Magnetic moments of Rb2VO3 (Cmce)

The starting structure is that of Rb2TiO3 (Cmce), with Ti replaced by V.

VASP relaxed the atoms and the lattice in PBE+U, with PBE PAW potentials (O, V_pv, Rb_sv), a 520 eV cutoff, Gaussian smearing of 0.05 eV, U = 3.25 eV on V d and 4×4×2 k-points along the computed cell's own vectors. r2SCAN was run once at that geometry, with no U, from the same starting spins. The spins are collinear and spin–orbit coupling is left out, so no moment has an orbital part. An atom's moment is the part within a sphere round it, so the atoms' moments needn't add up to the cell's. In a test, such moments on V to Ni lay typically 0.2 to 0.4 μB from measured ordered moments. In a test, a search of spin orders like the one below ended with antiparallel spins for three in four known antiferromagnets, and with parallel ones for seven in eight ferromagnets.

Computing times, on virtual CPUs of a shared server
Method | k-points | Work | Runs | Total CPU time
PBE+U (VASP) | 4×4×2 | 1 cell of 24 atoms, relaxed | 7 | 6.7 h
r2SCAN (VASP) | 4×4×2 | 1 cell of 24 atoms, fixed geometry | 1 | 2.5 h
A total includes any relaxation, mostly from another method's geometry, and further runs for band edges, spin states, other properties or references, whose cells and meshes can differ.

The PBE+U formation energy is against the pure elements, each relaxed by the same method but with no U on V. It includes the fitted corrections of Wang et al. (2021) that the Materials Project uses: −0.687 eV for each O and −1.700 eV for each V. In a test on known compounds, such values lay typically 0.05 eV per atom from measured enthalpies, and over 0.18 in one case of ten. It doesn't show whether the crystal is stable against other compounds.

Net spin moment of the 24-atom cell: PBE+U gives 0.00 μB, r2SCAN gives 0.00 μB
Formation energy: PBE+U gives −2.226 eV/atom
Volume: PBE+U gives 20.60 Å³ per atom

In PBE+U the state given has antiparallel spins that cancel, and a gap at the computed k-points. Its spins started with sizes of 3 μB on V. The crystal was first relaxed from a start with parallel spins, and two other patterns of signs were then tried at that geometry. The lower lay 38 meV per atom of V below the first state, so it was relaxed in its turn and is the one given. The first had parallel spins, with a net moment of 4.00 μB for this cell. An order that wasn't tried may lie lower. The relaxation kept the symmetry of the atoms and their starting spins. Any distortions of under 0.02 Å were then averaged out.

The crystal is orthorhombic (Cmce). Its 24-atom cell in POSCAR format:
Rb2VO3
1.0
3.0087 -6.1449 0
3.0087 6.1449 0
0 0 13.3724
O V Rb
12 4 8
Direct
0.4837 0.0163 0.25
0.0163 0.4837 0.75
0.5163 0.9837 0.75
0.9837 0.5163 0.25
0.8988 0.1013 0.3649
0.1013 0.8988 0.6351
0.6012 0.3988 0.8649
0.1622 0.8378 0.0681
0.6622 0.3378 0.4319
0.3378 0.6622 0.5681
0.8378 0.1622 0.9319
0.3988 0.6012 0.1351
0.259 0.741 0.1656
0.241 0.759 0.6656
0.741 0.259 0.8344
0.759 0.241 0.3344
0.8699 0.1301 0.5835
0.3699 0.6301 0.9165
0.6301 0.3699 0.0835
0.1301 0.8699 0.4165
0.9359 0.0641 0.136
0.0641 0.9359 0.864
0.5641 0.4359 0.636
0.4359 0.5641 0.364

Spin moments in μB, in the same order of atoms:
PBE+U: 0.00 0.00 0.00 0.00 0.03 −0.03 0.03 −0.04 0.04 −0.04 0.04 −0.03 0.93 0.93 −0.93 −0.93 0.00 0.00 0.00 0.00 0.00 0.00 0.00 0.00
r2SCAN: 0.00 0.00 0.00 0.00 0.03 −0.03 0.03 −0.04 0.04 −0.04 0.04 −0.03 0.84 0.84 −0.84 −0.84 0.00 0.00 0.00 0.00 0.00 0.00 0.00 0.00